Relaxed structures from a DFT study of Ru on Ge's site in GeO2 (P3121)

They can include metastable forms and reference structures, such as a clean host or a free molecule. Learned potentials proposed many of the starting structures, and made any amorphous part.

A periodic cell (23 Ge, 48 O and 1 Ru atoms), relaxed in r2SCAN:
72
Lattice="-4.9875 -8.6387 0 -9.9751 0 0 0 0 -11.3487" pbc="T T T"
Ge -8.558 -6.241 -11.337
Ge -10.969 -1.942 -11.285
O -4.245 -4.66 -10.87
O -9.178 -4.688 -10.795
O -1.637 -0.378 -10.801
O -6.315 -0.434 -10.61
O -8.77 -7.357 -9.989
O -11.27 -3.068 -9.966
O -6.283 -3.062 -10.015
O -13.659 -7.178 -9.907
Ru -7.96 -0.247 -9.76
Ge -5.266 -4.38 -9.45
Ge -2.767 -0.053 -9.475
Ge -10.248 -4.402 -9.41
O -11.32 -5.736 -9.049
O -6.305 -5.72 -8.992
O -8.964 -1.591 -8.996
O -3.777 -1.425 -9.035
O -12.031 -8.413 -8.081
O -6.824 -8.314 -8.025
O -9.291 -4.067 -7.957
O -4.279 -3.995 -8.035
Ge -11.305 -6.869 -7.682
Ge -3.64 -2.418 -7.58
Ge -6.235 -6.73 -7.534
Ge -8.664 -2.485 -7.47
O -9.624 -7.047 -7.101
O -4.593 -6.982 -6.985
O -6.977 -2.689 -7.018
O -1.978 -2.64 -7.041
O -12.016 -6.04 -6.272
O -7.141 -5.994 -6.224
O -4.474 -1.664 -6.216
O -9.466 -1.714 -6.102
Ge -8.821 -6.251 -5.751
Ge -3.68 -6.225 -5.688
Ge -6.133 -1.902 -5.678
Ge -1.183 -1.895 -5.651
O -9.316 -4.645 -5.199
O -4.28 -4.635 -5.221
O -6.772 -0.33 -5.204
O -1.792 -0.3 -5.223
O -8.901 -7.278 -4.299
O -13.766 -7.227 -4.229
O -11.311 -2.908 -4.207
O -6.249 -2.897 -4.221
Ge -12.723 -8.567 -3.778
Ge -7.791 -8.552 -3.825
Ge -5.201 -4.237 -3.769
Ge -10.224 -4.219 -3.747
O -11.257 -5.563 -3.279
O -6.261 -5.549 -3.269
O -3.744 -1.308 -3.303
O -8.77 -1.247 -3.234
O -11.688 -8.217 -2.385
O -6.77 -8.192 -2.43
O -9.177 -3.858 -2.36
O -4.098 -3.932 -2.416
Ge -6.093 -6.659 -1.913
Ge -11.052 -6.646 -1.908
Ge -3.416 -2.376 -1.938
Ge -8.506 -2.308 -1.853
O -4.428 -6.965 -1.416
O -9.379 -6.877 -1.42
O -1.734 -2.552 -1.431
O -6.816 -2.541 -1.428
O -11.907 -5.974 -0.519
O -6.887 -5.994 -0.481
O -4.229 -1.755 -0.495
O -9.261 -1.606 -0.377
Ge -3.608 -6.206 -0.047
Ge -5.901 -1.984 -0.018

A periodic cell (23 Ge, 48 O and 1 Ru atoms, charge +2, atomic moments summing to 1.8 μB), relaxed in r2SCAN:
72
Lattice="-4.9875 -8.6387 0 -9.9751 0 0 0 0 -11.3487" pbc="T T T"
O -9.241 -4.665 -10.903
O -6.698 -0.436 -10.857
O -1.751 -0.318 -10.877
O -4.245 -4.643 -10.835
O -13.765 -7.308 -10.049
O -11.266 -2.917 -9.953
O -8.814 -7.291 -9.943
O -6.306 -2.997 -9.939
Ru -12.714 -8.623 -9.471
Ge -7.763 -8.626 -9.47
Ge -10.256 -4.28 -9.526
Ge -5.271 -4.335 -9.411
O -6.272 -5.705 -8.987
O -11.296 -5.613 -8.988
O -3.826 -1.321 -8.994
O -8.778 -1.293 -8.884
O -6.735 -8.3 -8.065
O -11.684 -8.178 -8.079
O -9.22 -3.966 -8.112
O -4.25 -3.951 -8.037
Ge -6.109 -6.739 -7.554
Ge -3.614 -2.37 -7.585
Ge -11.024 -6.529 -7.518
Ge -8.61 -2.494 -7.42
O -9.383 -6.892 -7.073
O -4.407 -6.945 -7.115
O -6.911 -2.59 -7.066
O -1.942 -2.623 -7.098
O -6.898 -5.998 -6.161
O -4.424 -1.655 -6.186
O -9.47 -1.645 -6.169
O -11.925 -5.986 -6.135
Ge -3.642 -6.24 -5.678
Ge -1.182 -1.901 -5.679
Ge -8.563 -6.214 -5.64
Ge -6.071 -1.911 -5.637
O -4.264 -4.669 -5.198
O -9.228 -4.634 -5.221
O -6.76 -0.349 -5.213
O -1.786 -0.32 -5.216
O -13.793 -7.293 -4.278
O -8.809 -7.271 -4.253
O -11.308 -2.96 -4.278
O -6.29 -2.974 -4.254
Ge -12.747 -8.624 -3.795
Ge -7.774 -8.624 -3.799
Ge -10.247 -4.281 -3.805
Ge -5.261 -4.324 -3.781
O -11.277 -5.63 -3.332
O -6.32 -5.647 -3.311
O -8.792 -1.325 -3.31
O -3.816 -1.34 -3.341
O -11.743 -8.257 -2.382
O -6.764 -8.292 -2.388
O -4.246 -3.97 -2.366
O -9.255 -3.941 -2.386
Ge -11.055 -6.696 -1.952
Ge -6.165 -6.712 -1.916
Ge -8.624 -2.374 -1.906
Ge -3.576 -2.391 -1.95
O -9.409 -6.958 -1.406
O -4.475 -6.961 -1.428
O -6.938 -2.641 -1.441
O -1.913 -2.62 -1.427
O -11.895 -6.032 -0.515
O -6.926 -6 -0.492
O -9.398 -1.668 -0.473
O -4.401 -1.702 -0.524
Ge -3.623 -6.115 -0.171
Ge -6.035 -2.084 -0.064
Ge -8.6 -6.245 -0.006
Ge -1.123 -1.88 -0.034

A periodic cell (23 Ge, 48 O and 1 Ru atoms, charge -1, atomic moments summing to 0.9 μB), relaxed in r2SCAN:
72
Lattice="-4.9875 -8.6387 0 -9.9751 0 0 0 0 -11.3487" pbc="T T T"
Ge -11.049 -2.002 -11.302
O -6.691 -0.215 -11.125
O -4.263 -4.635 -10.902
O -1.725 -0.428 -10.869
O -9.236 -4.722 -10.833
O -14.014 -7.453 -10.199
O -8.732 -7.327 -9.956
O -6.283 -2.876 -9.989
O -11.298 -3.084 -9.926
Ge -5.264 -4.232 -9.507
Ge -2.685 0 -9.457
Ru -12.534 -8.531 -9.43
Ge -10.235 -4.399 -9.405
O -6.302 -5.566 -8.988
O -11.215 -5.785 -8.913
O -3.747 -1.306 -8.949
O -8.915 -1.185 -8.815
O -6.682 -8.226 -8.058
O -4.251 -3.914 -8.087
O -9.227 -3.968 -8.026
O -11.637 -8.419 -7.716
Ge -6.031 -6.652 -7.621
Ge -8.603 -2.359 -7.576
Ge -3.594 -2.373 -7.553
Ge -11.013 -6.797 -7.452
O -4.346 -6.852 -7.155
O -9.3 -6.914 -7.052
O -6.925 -2.676 -7.075
O -1.925 -2.633 -7.056
O -6.814 -6.008 -6.161
O -4.425 -1.679 -6.158
O -11.847 -5.991 -6.105
O -9.368 -1.813 -6.054
Ge -13.542 -6.234 -5.694
Ge -8.485 -6.228 -5.653
Ge -6.118 -1.91 -5.712
Ge -11.057 -1.984 -5.642
O -4.201 -4.668 -5.195
O -1.706 -0.402 -5.179
O -9.171 -4.692 -5.143
O -6.722 -0.363 -5.131
O -13.817 -7.332 -4.335
O -8.725 -7.308 -4.274
O -11.297 -3.054 -4.253
O -6.276 -2.96 -4.294
Ge -10.223 -4.363 -3.763
Ge -5.241 -4.292 -3.814
Ge -7.788 -0.003 -3.778
Ge -2.723 -0.019 -3.79
O -11.266 -5.687 -3.277
O -6.341 -5.59 -3.348
O -3.751 -1.354 -3.3
O -8.834 -1.321 -3.252
O -11.753 -8.271 -2.394
O -6.712 -8.255 -2.393
O -9.205 -3.981 -2.369
O -4.223 -3.953 -2.412
Ge -6.105 -6.66 -1.96
Ge -8.576 -2.41 -1.881
Ge -3.554 -2.412 -1.895
Ge -11.129 -6.722 -1.843
O -4.404 -6.788 -1.583
O -6.885 -2.635 -1.45
O -9.44 -6.963 -1.393
O -1.882 -2.65 -1.397
O -11.954 -5.963 -0.486
O -6.925 -6.017 -0.529
O -4.379 -1.701 -0.513
O -9.373 -1.792 -0.435
Ge -6.086 -1.838 -0.076
Ge -8.588 -6.269 -0.011
Ge -3.683 -6.245 -0.045

A periodic cell (53 Ge, 108 O and 1 Ru atoms, charge -1, atomic moments summing to 0.9 μB), relaxed in r2SCAN:
162
Lattice="7.4813 -4.3193 -11.3487 0 8.6387 -11.3487 7.4813 4.3193 11.3487" pbc="T T T"
O 8.079 2.541 -17.414
Ge 6.38 2.393 -17.021
O 5.73 3.962 -16.555
O 6.127 1.345 -15.623
O 3.699 5.666 -15.641
O 8.674 5.657 -15.633
Ge 7.17 0.011 -15.151
Ge 4.735 4.332 -15.143
Ge 9.702 4.336 -15.083
O 6.193 7.299 -14.666
O 8.637 3.028 -14.597
O 11.177 7.294 -14.631
O 8.18 0.387 -13.754
O 5.764 4.683 -13.751
O 10.707 4.701 -13.676
Ge 6.388 6.251 -13.253
Ge 8.821 1.935 -13.224
Ge 11.387 6.255 -13.215
O 3.09 6.006 -12.779
O 8.067 6.024 -12.764
O 5.531 1.716 -12.746
O 8.013 2.642 -11.822
O 5.581 6.943 -11.849
O 10.557 6.953 -11.82
Ge 8.767 -1.934 -11.423
Ge 8.879 6.71 -11.353
Ge 3.869 6.827 -11.405
Ge 6.334 2.419 -11.337
O 3.25 8.436 -11.096
O 8.203 -0.321 -10.908
O 5.698 3.992 -10.876
O 8.256 8.279 -10.859
O 13.197 8.261 -10.892
O 10.738 3.9 -10.827
O 8.385 -3.129 -10.226
O 8.689 5.649 -9.956
O 3.683 5.776 -9.978
O 11.128 1.242 -9.928
O 6.148 1.359 -9.941
O 13.656 5.65 -9.938
Ge 7.206 0.018 -9.499
Ge 9.723 4.32 -9.45
Ge 4.683 4.414 -9.49
Ge 7.256 8.646 -9.451
Ge 12.241 8.649 -9.464
Ru 2.384 8.806 -9.409
O 6.16 -1.299 -8.978
O 8.657 3.013 -8.957
O 3.653 3.069 -8.991
O 6.203 7.33 -8.956
O 11.181 7.335 -8.96
O 1.077 7.456 -8.841
O 8.211 0.379 -8.084
O 5.708 4.719 -8.08
O 10.731 4.7 -8.053
O 8.272 9.015 -8.054
O 13.235 9.023 -8.055
O 3.356 8.833 -7.717
Ge 6.421 -2.373 -7.599
Ge 8.841 1.937 -7.571
Ge 3.858 2 -7.599
Ge 1.385 6.309 -7.571
Ge 6.352 6.268 -7.554
Ge 11.369 6.267 -7.568
O 8.102 -2.575 -7.117
O 5.524 1.742 -7.096
O 10.516 1.699 -7.084
O 8.028 6.012 -7.076
O 13.04 6.027 -7.082
O 3.044 5.976 -7.047
O 5.599 -1.691 -6.182
O 8.023 2.63 -6.166
O 13.014 2.62 -6.189
O 3.024 2.651 -6.183
O 10.532 6.945 -6.167
O 10.593 -1.664 -6.119
O 5.543 6.948 -6.143
Ge 3.923 -1.923 -5.697
Ge 8.907 -1.921 -5.681
Ge 1.35 2.395 -5.708
Ge 6.347 2.399 -5.681
Ge 11.347 2.379 -5.683
Ge 3.854 6.732 -5.679
Ge 8.858 6.706 -5.682
O 3.259 -0.367 -5.218
O 8.262 -0.355 -5.19
O 0.711 3.945 -5.186
O 10.718 3.947 -5.188
O 5.718 3.963 -5.181
O 8.216 8.267 -5.188
O 3.283 8.283 -5.085
O 6.169 1.321 -4.294
O 11.154 1.308 -4.292
O 3.68 5.668 -4.269
O 8.672 5.653 -4.276
O 6.224 9.995 -4.238
Ge 2.222 -0.008 -3.831
Ge 7.225 0 -3.803
Ge 12.205 -0.011 -3.789
Ge 4.695 4.319 -3.784
Ge 9.712 4.322 -3.787
Ge 7.232 8.633 -3.766
O 3.666 2.981 -3.291
O 8.667 2.995 -3.296
O 13.558 3.028 -3.347
O 6.166 7.325 -3.267
O 11.16 7.334 -3.296
O 8.674 11.62 -3.301
O 3.24 0.365 -2.443
O 8.216 0.37 -2.386
O 13.194 0.379 -2.378
O 5.723 4.673 -2.389
O 10.723 4.699 -2.39
O 8.272 8.986 -2.384
Ge 13.813 1.97 -1.955
Ge 3.822 1.923 -1.875
Ge 8.847 1.936 -1.894
Ge 6.342 6.239 -1.885
Ge 11.344 6.271 -1.898
Ge 8.895 10.562 -1.899
O 0.563 1.873 -1.62
O 5.507 1.684 -1.406
O 10.52 1.699 -1.403
O 3.011 5.992 -1.388
O 8.019 6.015 -1.402
O 5.578 10.33 -1.389
O 8.014 2.629 -0.501
O 13.023 2.635 -0.517
O 2.99 2.659 -0.507
O 5.515 6.892 -0.472
O 10.511 6.952 -0.498
O 8.074 11.229 -0.486
Ge 6.342 2.37 -0.013
Ge 11.358 2.386 -0.007
Ge 3.848 6.636 0.03
Ge 8.839 6.719 -0.004
Ge 6.406 11.026 0.017
O 5.696 3.922 0.501
O 10.715 3.954 0.473
O 8.207 8.278 0.493
O 6.2 1.321 1.401
O 11.182 1.332 1.396
O 8.657 5.648 1.387
Ge 4.684 4.22 1.92
Ge 9.718 4.337 1.878
Ge 7.227 8.658 1.917
O 3.728 2.824 2.431
O 8.689 3.004 2.387
O 6.167 7.321 2.367
O 5.707 4.671 3.292
O 10.736 4.739 3.259
O 8.241 9.026 3.305
Ge 8.904 1.945 3.782
Ge 6.343 6.246 3.751
Ge 3.948 1.82 3.902
O 10.585 1.706 4.244
O 8.02 6.022 4.234
O 5.665 1.743 4.301
O 8.129 2.642 5.213
Ge 6.457 2.418 5.717
O 5.787 3.974 6.19
O 8.64 5.61 7.003

A periodic cell (23 Ge, 48 O and 1 Ru atoms, charge -1, atomic moments summing to 0.9 μB), relaxed in r2SCAN:
72
Lattice="-4.9875 -8.6387 0 -9.9751 0 0 0 0 -11.3487" pbc="T T T"
Ge -1.277 -2.05 -11.344
Ge -6.352 -1.659 -11.193
O -4.385 -4.446 -11.03
O -9.302 -4.729 -10.853
O -1.833 -0.447 -10.88
O -6.935 -0.066 -10.779
O -4.175 -6.965 -10.06
O -8.762 -7.297 -9.916
O -11.388 -3.117 -9.933
O -6.392 -2.847 -9.86
Ge -5.317 -4.191 -9.542
Ge -10.299 -4.413 -9.419
Ge -2.749 -0.004 -9.448
Ru -12.964 -8.182 -9.155
O -6.356 -5.518 -8.977
O -8.652 -1.346 -9.019
O -11.221 -5.832 -8.9
O -3.781 -1.314 -8.913
O -6.612 -8.257 -8.14
O -9.277 -3.958 -8.059
O -4.239 -3.96 -8.145
O -11.462 -8.503 -7.834
Ge -5.977 -6.676 -7.704
Ge -8.574 -2.389 -7.625
Ge -3.603 -2.428 -7.561
Ge -10.911 -6.893 -7.481
O -4.261 -6.981 -7.272
O -9.196 -6.935 -7.078
O -1.931 -2.696 -7.082
O -6.952 -2.76 -7.02
O -6.699 -6.119 -6.174
O -9.404 -1.708 -6.191
O -11.791 -6.089 -6.14
O -4.419 -1.783 -6.134
Ge -13.488 -6.337 -5.759
Ge -8.377 -6.299 -5.653
Ge -11.053 -2.024 -5.686
Ge -6.116 -1.972 -5.691
O -4.191 -4.793 -5.221
O -9.058 -4.749 -5.157
O -1.795 -0.504 -5.163
O -6.674 -0.42 -5.082
O -13.825 -7.431 -4.412
O -8.715 -7.362 -4.284
O -11.213 -3.117 -4.311
O -6.291 -3.061 -4.306
Ge -5.268 -4.411 -3.861
Ge -10.162 -4.437 -3.814
Ge -7.797 -0.067 -3.772
Ge -2.808 -0.135 -3.767
O -11.231 -5.757 -3.355
O -6.39 -5.706 -3.417
O -8.841 -1.404 -3.304
O -3.926 -1.382 -3.257
O -6.773 -8.352 -2.385
O -9.229 -4.034 -2.365
O -4.385 -3.993 -2.389
O -11.883 -8.265 -2.32
Ge -6.2 -6.737 -1.99
Ge -11.193 -6.711 -1.862
Ge -8.675 -2.433 -1.867
Ge -3.883 -2.403 -1.794
O -4.492 -6.815 -1.592
O -9.531 -7.007 -1.358
O -2.195 -2.687 -1.352
O -7.034 -2.514 -1.274
O -7.006 -6.048 -0.574
O -12.04 -5.847 -0.58
O -9.608 -1.784 -0.531
O -4.662 -1.56 -0.461
Ge -3.775 -6.058 -0.152
Ge -8.657 -6.284 -0.006

A periodic cell (23 Ge, 48 O and 1 Ru atoms, charge +1, atomic moments summing to 0.9 μB), relaxed in r2SCAN:
72
Lattice="-4.9875 -8.6387 0 -9.9751 0 0 0 0 -11.3487" pbc="T T T"
Ge -8.693 -6.234 -11.283
Ge -6.19 -1.911 -11.295
Ge -1.13 -1.939 -11.308
O -4.251 -4.418 -10.853
O -1.801 -0.366 -10.887
O -6.685 -0.248 -10.895
O -9.29 -4.651 -10.829
O -14.054 -7.199 -9.981
O -8.806 -7.29 -9.876
O -11.27 -2.94 -9.868
O -6.32 -2.906 -9.847
Ru -12.825 -8.267 -9.577
Ge -7.736 -8.619 -9.442
Ge -10.217 -4.264 -9.369
Ge -5.264 -4.242 -9.4
O -8.538 -1.336 -9.101
O -6.279 -5.602 -8.955
O -11.207 -5.656 -8.914
O -3.777 -1.309 -8.92
O -6.655 -8.261 -8.091
O -9.145 -3.851 -8.039
O -4.197 -3.944 -8.033
O -11.868 -8.236 -7.938
Ge -6.064 -6.688 -7.571
Ge -8.447 -2.282 -7.594
Ge -11.039 -6.714 -7.504
Ge -3.532 -2.386 -7.543
O -9.365 -6.999 -7.052
O -4.376 -6.877 -7.105
O -1.852 -2.655 -7.099
O -6.837 -2.68 -6.983
O -9.333 -1.595 -6.214
O -6.868 -6.071 -6.125
O -11.857 -6.009 -6.106
O -4.327 -1.731 -6.101
Ge -13.53 -6.299 -5.656
Ge -10.98 -1.954 -5.715
Ge -8.541 -6.321 -5.639
Ge -5.995 -1.98 -5.601
O -9.142 -4.742 -5.16
O -1.713 -0.42 -5.201
O -4.161 -4.747 -5.053
O -6.626 -0.411 -5.116
O -13.771 -7.4 -4.298
O -8.779 -7.411 -4.26
O -11.188 -3.002 -4.306
O -6.163 -3.001 -4.15
Ge -10.206 -4.371 -3.807
Ge -7.735 -0.081 -3.785
Ge -2.781 -0.147 -3.837
Ge -5.272 -4.443 -3.74
O -11.269 -5.709 -3.373
O -6.415 -5.683 -3.283
O -3.788 -1.517 -3.33
O -8.746 -1.444 -3.33
O -6.833 -8.399 -2.372
O -11.803 -8.293 -2.334
O -9.272 -4.025 -2.343
O -4.219 -4.118 -2.202
Ge -6.31 -6.799 -1.903
Ge -11.139 -6.718 -1.931
Ge -8.63 -2.454 -1.883
Ge -3.643 -2.382 -1.812
O -4.592 -6.853 -1.458
O -9.528 -6.978 -1.303
O -6.975 -2.692 -1.321
O -2.011 -2.728 -1.292
Ge -3.789 -5.452 -0.803
O -12.073 -5.849 -0.678
O -7.037 -6.033 -0.501
O -9.47 -1.675 -0.539
O -4.53 -1.64 -0.507

A periodic cell (23 Ge, 48 O and 1 Ru atoms, charge +3, atomic moments summing to 0.9 μB), relaxed in r2SCAN:
72
Lattice="-4.9875 -8.6387 0 -9.9751 0 0 0 0 -11.3487" pbc="T T T"
Ge -8.564 -6.265 -11.345
O -9.207 -4.689 -10.883
O -4.214 -4.638 -10.842
O -6.636 -0.428 -10.827
O -1.684 -0.353 -10.843
O -13.625 -7.272 -10.081
O -8.8 -7.34 -9.962
O -6.304 -3.005 -9.957
O -11.19 -2.936 -9.905
Ge -10.239 -4.348 -9.506
Ru -7.768 -0.062 -9.514
Ge -2.772 -0.042 -9.48
Ge -5.294 -4.376 -9.447
O -6.273 -5.773 -9.064
O -11.317 -5.705 -9.081
O -3.843 -1.373 -9.044
O -8.931 -1.146 -9.027
O -11.782 -8.242 -8.105
O -6.778 -8.334 -8.041
O -9.256 -4.247 -8.029
O -4.327 -3.994 -8.036
Ge -6.134 -6.761 -7.599
Ge -11.106 -6.561 -7.57
Ge -3.705 -2.402 -7.611
O -4.453 -6.942 -7.101
O -2.053 -2.654 -7.07
O -9.514 -7.04 -7.033
O -7.058 -2.839 -6.865
Ge -8.735 -3.279 -6.689
O -6.999 -5.957 -6.272
O -4.551 -1.63 -6.269
O -11.974 -5.935 -6.203
O -9.559 -1.833 -6.167
Ge -8.607 -6.323 -5.7
Ge -3.679 -6.194 -5.692
Ge -1.293 -1.882 -5.69
Ge -6.137 -1.947 -5.607
O -9.181 -4.583 -5.324
O -4.297 -4.624 -5.207
O -6.821 -0.364 -5.25
O -1.832 -0.282 -5.222
O -13.78 -7.232 -4.274
O -11.376 -2.97 -4.285
O -8.798 -7.221 -4.216
O -6.272 -2.932 -4.153
Ge -12.754 -8.583 -3.814
Ge -7.775 -8.601 -3.761
Ge -10.251 -4.21 -3.799
Ge -5.24 -4.302 -3.747
O -11.147 -5.663 -3.432
O -6.291 -5.643 -3.311
O -8.802 -1.276 -3.301
O -3.78 -1.348 -3.332
O -9.159 -3.909 -2.467
O -6.749 -8.285 -2.37
O -11.716 -8.235 -2.417
O -4.186 -3.983 -2.348
Ge -10.991 -6.691 -2.001
Ge -6.139 -6.703 -1.913
Ge -3.515 -2.398 -1.94
Ge -8.569 -2.336 -1.917
O -6.883 -2.601 -1.464
O -9.364 -6.959 -1.417
O -4.447 -6.978 -1.438
O -1.852 -2.639 -1.415
O -11.86 -5.949 -0.617
O -6.894 -5.994 -0.488
O -9.339 -1.697 -0.454
O -4.343 -1.704 -0.516
Ge -3.578 -6.066 -0.247
Ge -5.973 -2.104 -0.074
Ge -11.04 -1.918 -0.004

A periodic cell (53 Ge, 108 O and 1 Ru atoms, charge +3, atomic moments summing to 0.9 μB), relaxed in r2SCAN:
162
Lattice="7.4813 -4.3193 -11.3487 0 8.6387 -11.3487 7.4813 4.3193 11.3487" pbc="T T T"
O 7.916 2.462 -17.486
Ge 6.201 2.418 -17.019
O 5.688 4.015 -16.539
O 3.663 5.738 -15.61
O 8.64 5.672 -15.641
Ge 9.702 4.354 -15.157
Ge 7.194 0.069 -15.13
Ge 4.682 4.39 -15.123
O 8.672 3.003 -14.675
O 11.176 7.291 -14.658
O 6.18 7.368 -14.675
O 8.287 0.383 -13.796
O 10.747 4.681 -13.774
O 5.721 4.744 -13.739
Ge 8.877 1.979 -13.256
Ge 6.431 6.294 -13.306
Ge 11.375 6.243 -13.249
O 5.552 1.725 -12.793
O 3.03 6.037 -12.805
O 8.084 6.036 -12.791
O 8.03 2.634 -11.856
O 5.579 6.973 -11.881
O 10.566 6.941 -11.844
Ge 8.871 -1.77 -11.532
Ge 6.35 2.417 -11.381
Ge 11.353 2.402 -11.363
Ge 3.961 6.541 -11.432
Ge 8.887 6.72 -11.366
O 5.702 3.985 -10.887
O 10.708 3.963 -10.882
O 8.229 8.28 -10.886
O 8.25 -0.315 -10.842
O 3.286 8.225 -10.819
O 13.28 8.267 -10.823
O 8.787 -2.956 -10.021
O 11.13 1.312 -9.986
O 6.15 1.355 -9.977
O 8.645 5.656 -9.979
O 3.69 5.68 -9.934
O 13.746 5.669 -9.867
Ge 4.72 4.298 -9.454
Ge 9.671 4.312 -9.493
Ru 2.218 8.599 -9.456
Ge 7.229 8.624 -9.474
Ge 12.202 8.634 -9.465
Ge 7.186 0.043 -9.447
O 6.217 -1.363 -9.034
O 3.667 2.971 -9.009
O 8.635 2.974 -9.007
O 6.152 7.309 -8.996
O 11.147 7.307 -9.006
O 1.077 7.485 -8.996
O 8.216 0.376 -8.063
O 10.663 4.672 -8.077
O 8.219 8.984 -8.057
O 13.23 8.999 -8.067
O 3.237 9.051 -8.088
O 5.692 4.685 -8.042
Ge 6.327 -2.371 -7.58
Ge 3.868 1.92 -7.605
Ge 8.846 1.954 -7.58
Ge 11.274 6.245 -7.599
Ge 6.345 6.257 -7.587
O 8.023 -2.603 -7.118
O 5.526 1.712 -7.075
O 10.515 1.701 -7.086
O 8.001 6.016 -7.071
O 12.939 5.992 -7.072
O 2.931 5.782 -6.845
Ge 1.255 5.33 -6.656
O 2.98 2.682 -6.26
O 10.492 -1.684 -6.154
O 5.522 -1.641 -6.193
O 13.003 2.635 -6.183
O 8.028 2.658 -6.183
O 5.457 6.999 -6.248
O 10.493 6.97 -6.193
Ge 3.847 -1.878 -5.691
Ge 8.794 -1.902 -5.689
Ge 1.367 2.281 -5.728
Ge 6.357 2.438 -5.691
Ge 11.322 2.41 -5.683
Ge 8.831 6.719 -5.677
Ge 3.865 6.68 -5.606
O 0.798 4.028 -5.307
O 3.159 8.254 -5.253
O 3.198 -0.31 -5.19
O 8.197 -0.321 -5.229
O 5.714 4.007 -5.209
O 10.71 3.981 -5.196
O 8.194 8.287 -5.191
O 11.166 1.343 -4.283
O 6.17 1.397 -4.273
O 13.571 5.635 -4.28
O 8.652 5.672 -4.268
O 6.159 9.961 -4.251
O 1.218 1.413 -4.22
O 3.714 5.686 -4.159
Ge 2.225 0.018 -3.755
Ge 12.189 -0.007 -3.818
Ge 7.223 0.069 -3.803
Ge 4.772 4.336 -3.755
Ge 9.7 4.343 -3.79
Ge 7.198 8.618 -3.775
O 13.769 2.947 -3.404
O 3.717 2.982 -3.326
O 8.673 3.003 -3.301
O 6.172 7.276 -3.294
O 11.152 7.354 -3.305
O 8.622 11.681 -3.27
O 8.251 0.382 -2.406
O 13.23 0.355 -2.43
O 10.735 4.705 -2.404
O 8.203 9.012 -2.373
O 3.213 0.375 -2.332
O 5.773 4.655 -2.345
Ge 13.821 1.927 -1.95
Ge 3.945 1.931 -1.937
Ge 8.891 1.945 -1.906
Ge 6.387 6.241 -1.874
Ge 11.347 6.276 -1.914
Ge 8.808 10.583 -1.9
O 0.539 1.672 -1.419
O 5.582 1.651 -1.394
O 10.567 1.707 -1.426
O 3.047 6.002 -1.402
O 8.063 6.021 -1.401
O 5.564 10.313 -1.378
O 13.04 2.667 -0.56
O 3.092 2.623 -0.518
O 8.079 2.621 -0.486
O 5.552 6.944 -0.483
O 10.548 6.972 -0.499
O 8.063 11.255 -0.443
Ge 6.413 2.372 -0.002
Ge 11.373 2.407 -0.022
Ge 8.885 6.697 0.006
Ge 6.37 10.998 0.03
O 5.738 3.935 0.455
O 10.745 3.967 0.487
O 8.239 8.26 0.511
O 6.168 1.312 1.392
O 11.203 1.349 1.382
O 8.685 5.646 1.411
Ge 4.706 4.317 1.823
Ge 9.711 4.296 1.881
Ge 7.196 8.556 1.894
O 3.67 2.949 2.323
O 6.124 7.237 2.349
O 8.66 2.969 2.364
O 5.642 4.628 3.29
O 10.703 4.668 3.303
O 8.267 8.752 3.296
Ge 8.86 1.913 3.766
Ge 3.932 2.099 3.826
Ge 6.283 6.195 3.771
O 5.546 1.666 4.291
O 10.536 1.711 4.262
O 7.949 5.91 4.296
O 8.05 2.61 5.18
Ge 6.396 2.369 5.703
O 5.713 3.936 6.123

A periodic cell (24 Ge and 48 O atoms), relaxed in HSE06:
72
Lattice="-4.9875 -8.6387 0 -9.9751 0 0 0 0 -11.3487" pbc="T T T"
O -9.229 -4.734 -10.833
O -4.241 -4.734 -10.833
O -6.735 -0.414 -10.833
O -1.747 -0.414 -10.833
O -13.73 -7.333 -9.973
O -8.742 -7.333 -9.973
O -11.236 -3.013 -9.973
O -6.249 -3.013 -9.973
Ge -10.214 -4.319 -9.457
Ge -5.227 -4.319 -9.457
Ge -7.72 0.001 -9.457
Ge -2.733 0.001 -9.457
O -11.233 -5.626 -8.942
O -6.246 -5.626 -8.942
O -8.74 -1.306 -8.942
O -3.752 -1.306 -8.942
O -11.723 -8.223 -8.082
O -6.735 -8.223 -8.082
O -9.229 -3.904 -8.082
O -4.242 -3.904 -8.082
Ge -11.102 -6.686 -7.566
Ge -6.115 -6.686 -7.566
Ge -8.608 -2.367 -7.566
Ge -3.621 -2.367 -7.566
O -9.461 -6.918 -7.049
O -4.474 -6.918 -7.049
O -6.968 -2.599 -7.049
O -1.98 -2.599 -7.049
O -11.955 -6.042 -6.19
O -6.968 -6.042 -6.19
O -9.461 -1.722 -6.19
O -4.474 -1.722 -6.19
Ge -8.609 -6.272 -5.674
Ge -3.622 -6.272 -5.674
Ge -6.115 -1.952 -5.674
Ge -1.128 -1.952 -5.674
O -9.229 -4.734 -5.159
O -4.241 -4.734 -5.159
O -6.735 -0.415 -5.159
O -1.747 -0.415 -5.159
O -13.73 -7.333 -4.299
O -8.742 -7.333 -4.299
O -11.236 -3.013 -4.299
O -6.249 -3.013 -4.299
Ge -10.214 -4.319 -3.783
Ge -5.227 -4.319 -3.783
Ge -7.72 0.001 -3.783
Ge -2.733 0.001 -3.783
O -11.233 -5.626 -3.268
O -6.246 -5.626 -3.268
O -8.739 -1.306 -3.268
O -3.752 -1.306 -3.268
O -11.723 -8.223 -2.407
O -6.735 -8.223 -2.407
O -9.229 -3.904 -2.407
O -4.242 -3.904 -2.407
Ge -11.102 -6.686 -1.891
Ge -6.115 -6.686 -1.891
Ge -8.608 -2.367 -1.891
Ge -3.621 -2.367 -1.891
O -9.461 -6.918 -1.375
O -4.474 -6.918 -1.375
O -6.968 -2.599 -1.375
O -1.98 -2.599 -1.375
O -11.955 -6.042 -0.516
O -6.968 -6.042 -0.516
O -9.462 -1.722 -0.516
O -4.474 -1.722 -0.515
Ge -8.609 -6.271 0
Ge -3.622 -6.271 0
Ge -6.115 -1.952 0
Ge -1.128 -1.952 0
